Relaxed structures: SnSO4

Biaxial strain was applied to a sheet of SnSO4 in its plane. Positive strain is tensile. Only the atoms relaxed in the strained cells.

A sheet of SnSO4, -1% biaxial strain in its plane, relaxed in PBEsol (GPAW):
12
Lattice="7.5778 0.0029 0 -0.0021 5.3381 0 0 0 18.7447" pbc="T T F"
O 4.136 4.009 6.914
O 5.91 2.803 8.127
S 5.011 4.01 8.062
O 5.909 5.217 8.127
Sn 2.031 4.008 9.013
O 0.399 1.339 9.385
O 4.186 4.009 9.36
Sn 5.821 1.341 9.732
O 2.123 0.132 10.618
O 2.122 2.546 10.618
S 1.223 1.339 10.683
O 0.348 1.339 11.83

A sheet of SnSO4, -0.5% biaxial strain in its plane, relaxed in PBEsol (GPAW):
12
Lattice="7.6161 0.0029 0 -0.0021 5.365 0 0 0 18.7447" pbc="T T F"
O 4.163 4.029 6.93
O 5.934 2.823 8.147
S 5.035 4.03 8.081
O 5.933 5.237 8.147
Sn 2.052 4.029 9.003
O 0.397 1.346 9.371
O 4.204 4.03 9.374
Sn 5.861 1.348 9.742
O 2.127 0.139 10.598
O 2.126 2.553 10.598
S 1.228 1.346 10.664
O 0.356 1.346 11.815

A sheet of SnSO4, +0.5% biaxial strain in its plane, relaxed in PBEsol (GPAW):
12
Lattice="7.6926 0.003 0 -0.0021 5.4189 0 0 0 18.7447" pbc="T T F"
O 4.217 4.07 6.972
S 5.082 4.07 8.131
O 5.982 2.864 8.198
O 5.981 5.277 8.198
Sn 2.097 4.069 8.972
O 0.392 1.359 9.332
O 4.237 4.07 9.412
Sn 5.944 1.361 9.773
O 2.136 0.153 10.546
O 2.135 2.566 10.546
S 1.237 1.359 10.614
O 0.372 1.359 11.772

A sheet of SnSO4, +1% biaxial strain in its plane, relaxed in PBEsol (GPAW):
12
Lattice="7.7309 0.003 0 -0.0021 5.4459 0 0 0 18.7447" pbc="T T F"
O 4.245 4.09 6.989
O 6.005 2.884 8.22
S 5.106 4.091 8.151
O 6.004 5.298 8.22
Sn 2.118 4.089 8.96
O 0.389 1.366 9.318
O 4.254 4.09 9.427
Sn 5.985 1.368 9.784
O 2.141 0.16 10.525
O 2.14 2.573 10.525
S 1.242 1.366 10.594
O 0.381 1.366 11.756
